Relaxed structures: WO3

Biaxial strain was applied to WO3 in the (001) plane. Positive strain is tensile. The atoms and the rest of the lattice relaxed, so that the only stress is the imposed one.

WO3 (Pm-3m), relaxed in PBEsol (GPAW):
{"group": "Pm-3m", "cell": {"a": 3.801}, "sites": [["O", "3d", 0, 0, 0.5], ["W", "1a", 0, 0, 0]]}

WO3 (Pm-3m), -1% biaxial strain in the (001) plane, relaxed in PBEsol (GPAW):
{"group": "P4/mmm", "cell": {"a": 3.763, "c": 3.807}, "sites": [["O", "1b", 0, 0, 0.5], ["O", "2f", 0, 0.5, 0], ["W", "1a", 0, 0, 0]]}

WO3 (Pm-3m), -1% biaxial strain in the (001) plane, relaxed in r2SCAN (VASP):
{"group": "P4/mmm", "cell": {"a": 3.77, "c": 3.814}, "sites": [["O", "1b", 0, 0, 0.5], ["O", "2f", 0, 0.5, 0], ["W", "1a", 0, 0, 0]]}

WO3 (Pm-3m), -0.5% biaxial strain in the (001) plane, relaxed in PBEsol (GPAW):
{"group": "P4/mmm", "cell": {"a": 3.782, "c": 3.804}, "sites": [["O", "1b", 0, 0, 0.5], ["O", "2f", 0, 0.5, 0], ["W", "1a", 0, 0, 0]]}

WO3 (Pm-3m), -0.5% biaxial strain in the (001) plane, relaxed in PBE (Quantum ESPRESSO):
{"group": "P4/mmm", "cell": {"a": 3.815, "c": 3.837}, "sites": [["O", "1b", 0, 0, 0.5], ["O", "2f", 0, 0.5, 0], ["W", "1a", 0, 0, 0]]}

WO3 (Pm-3m), -0.5% biaxial strain in the (001) plane, relaxed in r2SCAN (VASP):
{"group": "P4/mmm", "cell": {"a": 3.789, "c": 3.811}, "sites": [["O", "1b", 0, 0, 0.5], ["O", "2f", 0, 0.5, 0], ["W", "1a", 0, 0, 0]]}

WO3 (Pm-3m), +0.5% biaxial strain in the (001) plane, relaxed in PBEsol (GPAW):
{"group": "P4/mmm", "cell": {"a": 3.82, "c": 3.798}, "sites": [["O", "1b", 0, 0, 0.5], ["O", "2f", 0, 0.5, 0], ["W", "1a", 0, 0, 0]]}

WO3 (Pm-3m), +0.5% biaxial strain in the (001) plane, relaxed in PBE (Quantum ESPRESSO):
{"group": "P4/mmm", "cell": {"a": 3.853, "c": 3.831}, "sites": [["O", "1b", 0, 0, 0.5], ["O", "2f", 0, 0.5, 0], ["W", "1a", 0, 0, 0]]}

WO3 (Pm-3m), +0.5% biaxial strain in the (001) plane, relaxed in r2SCAN (VASP):
{"group": "P4/mmm", "cell": {"a": 3.827, "c": 3.805}, "sites": [["O", "1b", 0, 0, 0.5], ["O", "2f", 0, 0.5, 0], ["W", "1a", 0, 0, 0]]}

WO3 (Pm-3m), +1% biaxial strain in the (001) plane, relaxed in PBEsol (GPAW):
{"group": "P4/mmm", "cell": {"a": 3.839, "c": 3.796}, "sites": [["O", "1b", 0, 0, 0.5], ["O", "2f", 0, 0.5, 0], ["W", "1a", 0, 0, 0]]}

WO3 (Pm-3m), +1% biaxial strain in the (001) plane, relaxed in r2SCAN (VASP):
{"group": "P4/mmm", "cell": {"a": 3.846, "c": 3.802}, "sites": [["O", "1b", 0, 0, 0.5], ["O", "2f", 0, 0.5, 0], ["W", "1a", 0, 0, 0]]}

WO3 (Pm-3m), +1% biaxial strain in the (001) plane, other dimensions held, relaxed in PBEsol (GPAW):
{"group": "P4/mmm", "cell": {"a": 3.839, "c": 3.801}, "sites": [["O", "1b", 0, 0, 0.5], ["O", "2f", 0, 0.5, 0], ["W", "1a", 0, 0, 0]]}

WO3 (Pm-3m), +1% biaxial strain in the (001) plane, other dimensions held, relaxed in PBE (Quantum ESPRESSO):
{"group": "P4/mmm", "cell": {"a": 3.872, "c": 3.834}, "sites": [["O", "1b", 0, 0, 0.5], ["O", "2f", 0, 0.5, 0], ["W", "1a", 0, 0, 0]]}

WO3 (Pm-3m), +1% biaxial strain in the (001) plane, other dimensions held, relaxed in r2SCAN (VASP):
{"group": "P4/mmm", "cell": {"a": 3.846, "c": 3.808}, "sites": [["O", "1b", 0, 0, 0.5], ["O", "2f", 0, 0.5, 0], ["W", "1a", 0, 0, 0]]}
